Relaxed structures: Cu3NbSe3Te

In Cu3NbSe3Te, one Te atom in 4 was replaced by S or Sb. All runs used one cell of 32 atoms, in which the atoms and the lattice relaxed.

Cu3NbSe3Te (R3m), relaxed in SG4 (VASP):
{"group": "R3m", "cell": {"a": 8.074, "c": 9.617}, "sites": [["Cu", "9b", 0.1684, 0.3369, 0.6662], ["Nb", "3a", 0, 0, 0.832], ["Se", "9b", 0.0045, 0.5022, 0.5845], ["Te", "3a", 0, 0, 0.5567]]}

S substituting for Te in Cu3NbSe3Te (R3m), 1 in 4, relaxed in r2SCAN (VASP):
{"group": "R3m", "cell": {"a": 16.222, "c": 9.805}, "sites": [["Cu", "9b", 0.0827, 0.1655, 0], ["Cu", "9b", 0.1608, 0.0804, 0.6603], ["Cu", "18c", 0.0031, 0.2529, 0.333], ["Nb", "3a", 0, 0, 0.8325], ["Nb", "9b", 0.1678, 0.3355, 0.1647], ["S", "3a", 0, 0, 0.5965], ["Se", "9b", 0.0858, 0.1716, 0.2489], ["Se", "9b", 0.1641, 0.082, 0.914], ["Se", "18c", 0.0865, 0.4182, 0.2482], ["Te", "9b", 0.167, 0.3341, 0.8943]]}

S substituting for Te in Cu3NbSe3Te (R3m), 1 in 4, relaxed in PBEsol (VASP):
{"group": "R3m", "cell": {"a": 16.016, "c": 9.663}, "sites": [["Cu", "9b", 0.0827, 0.1655, 0.9999], ["Cu", "9b", 0.1608, 0.0804, 0.6606], ["Cu", "18c", 0.0034, 0.2534, 0.3327], ["Nb", "3a", 0, 0, 0.833], ["Nb", "9b", 0.1679, 0.3359, 0.1644], ["S", "3a", 0, 0, 0.5941], ["Se", "9b", 0.085, 0.17, 0.25], ["Se", "9b", 0.1662, 0.0831, 0.9154], ["Se", "18c", 0.0006, 0.2478, 0.5829], ["Te", "9b", 0.1671, 0.3342, 0.8904]]}

S substituting for Te in Cu3NbSe3Te (R3m), 1 in 4, relaxed in SG4 (VASP):
{"group": "R3m", "cell": {"a": 15.993, "c": 9.658}, "sites": [["Cu", "9b", 0.0827, 0.1655, 0], ["Cu", "9b", 0.1608, 0.0804, 0.6607], ["Cu", "18c", 0.0034, 0.2535, 0.3327], ["Nb", "3a", 0, 0, 0.8331], ["Nb", "9b", 0.168, 0.336, 0.1644], ["S", "3a", 0, 0, 0.5942], ["Se", "9b", 0.0849, 0.1699, 0.25], ["Se", "9b", 0.1665, 0.0833, 0.9154], ["Se", "18c", 0.0008, 0.2479, 0.583], ["Te", "9b", 0.1671, 0.3342, 0.8901]]}

S substituting for Te in Cu3NbSe3Te (R3m), 1 in 4, relaxed in vdW-DF-C09 (SIESTA):
{"group": "R3m", "cell": {"a": 15.957, "c": 9.687}, "sites": [["Cu", "9b", 0.0821, 0.1642, 0.0013], ["Cu", "9b", 0.1604, 0.0802, 0.6585], ["Cu", "18c", 0.0034, 0.2531, 0.3339], ["Nb", "3a", 0, 0, 0.8315], ["Nb", "9b", 0.1674, 0.3348, 0.1646], ["S", "3a", 0, 0, 0.59], ["Se", "9b", 0.0831, 0.1661, 0.2518], ["Se", "9b", 0.1689, 0.0844, 0.9143], ["Se", "18c", 0.0028, 0.2494, 0.5838], ["Te", "9b", 0.1668, 0.3336, 0.8879]]}

Sb substituting for Te in Cu3NbSe3Te (R3m), 1 in 4, relaxed in r2SCAN (VASP) (doubtful: two programs disagree under PBEsol):
{"group": "R3m", "cell": {"a": 16.36, "c": 9.787}, "sites": [["Cu", "9b", 0.0823, 0.1646, 0.0008], ["Cu", "9b", 0.1672, 0.0836, 0.6659], ["Cu", "18c", 0.0017, 0.251, 0.3326], ["Nb", "3a", 0, 0, 0.832], ["Nb", "9b", 0.0002, 0.5001, 0.832], ["Sb", "3a", 0, 0, 0.5578], ["Se", "9b", 0.0855, 0.171, 0.2501], ["Se", "9b", 0.1627, 0.0814, 0.9174], ["Se", "18c", 0.0861, 0.4149, 0.2493], ["Te", "9b", 0.0007, 0.5004, 0.5612]]}

Sb substituting for Te in Cu3NbSe3Te (R3m), 1 in 4, relaxed in PBEsol (VASP) (doubtful: two programs disagree under PBEsol):
{"group": "R3m", "cell": {"a": 16.151, "c": 9.631}, "sites": [["Cu", "9b", 0.0822, 0.1644, 0.0007], ["Cu", "9b", 0.1676, 0.0838, 0.6661], ["Cu", "18c", 0.0018, 0.2511, 0.3324], ["Nb", "3a", 0, 0, 0.8318], ["Nb", "9b", 0.0003, 0.5001, 0.8319], ["Sb", "3a", 0, 0, 0.5528], ["Se", "9b", 0.0845, 0.1689, 0.2519], ["Se", "9b", 0.1647, 0.0823, 0.919], ["Se", "18c", 0.0851, 0.416, 0.2508], ["Te", "9b", 0.0008, 0.5004, 0.5571]]}

Sb substituting for Te in Cu3NbSe3Te (R3m), 1 in 4, relaxed in SG4 (VASP):
{"group": "R3m", "cell": {"a": 16.115, "c": 9.632}, "sites": [["Cu", "9b", 0.0821, 0.1643, 0.0009], ["Cu", "9b", 0.1678, 0.0839, 0.6662], ["Cu", "18c", 0.0018, 0.2511, 0.3324], ["Nb", "3a", 0, 0, 0.8318], ["Nb", "9b", 0.0003, 0.5001, 0.8318], ["Sb", "3a", 0, 0, 0.5525], ["Se", "9b", 0.0843, 0.1685, 0.2519], ["Se", "9b", 0.165, 0.0825, 0.9189], ["Se", "18c", 0.0849, 0.4162, 0.2507], ["Te", "9b", 0.0009, 0.5004, 0.557]]}

Sb substituting for Te in Cu3NbSe3Te (R3m), 1 in 4, relaxed in vdW-DF-C09 (SIESTA):
{"group": "R3m", "cell": {"a": 16.035, "c": 9.707}, "sites": [["Cu", "9b", 0.0819, 0.1639, 0.0019], ["Cu", "9b", 0.168, 0.084, 0.6676], ["Cu", "18c", 0.0026, 0.2517, 0.3333], ["Nb", "3a", 0, 0, 0.8317], ["Nb", "9b", 0.1667, 0.3334, 0.1641], ["Sb", "3a", 0, 0, 0.551], ["Se", "9b", 0.083, 0.166, 0.2518], ["Se", "9b", 0.1682, 0.0841, 0.9193], ["Se", "18c", 0.001, 0.2497, 0.5838], ["Te", "9b", 0.0007, 0.5003, 0.5546]]}
